Relaxed structures: Ti3InC

In Ti3InC, every C atom was replaced by N or Ge. Each began in the structure of Ti3InC, and the atoms and the lattice relaxed within its symmetry.

Ti3InC (Pm-3m), relaxed in vdW-DF2 (SIESTA):
{"group": "Pm-3m", "cell": {"a": 4.333}, "sites": [["C", "1b", 0.5, 0.5, 0.5], ["In", "1a", 0, 0, 0], ["Ti", "3c", 0, 0.5, 0.5]]}

Ti3InN (Pm-3m), relaxed in LDA (GPAW):
{"group": "Pm-3m", "cell": {"a": 4.115}, "sites": [["In", "1a", 0, 0, 0], ["N", "1b", 0.5, 0.5, 0.5], ["Ti", "3c", 0, 0.5, 0.5]]}

Ti3InN (Pm-3m), relaxed in vdW-DF2 (SIESTA):
{"group": "Pm-3m", "cell": {"a": 4.288}, "sites": [["In", "1a", 0, 0, 0], ["N", "1b", 0.5, 0.5, 0.5], ["Ti", "3c", 0, 0.5, 0.5]]}

Ti3InGe (Pm-3m), unstable to distortion according to a learned potential, relaxed in vdW-DF2 (SIESTA):
{"group": "Pm-3m", "cell": {"a": 4.833}, "sites": [["Ge", "1b", 0.5, 0.5, 0.5], ["In", "1a", 0, 0, 0], ["Ti", "3c", 0, 0.5, 0.5]]}
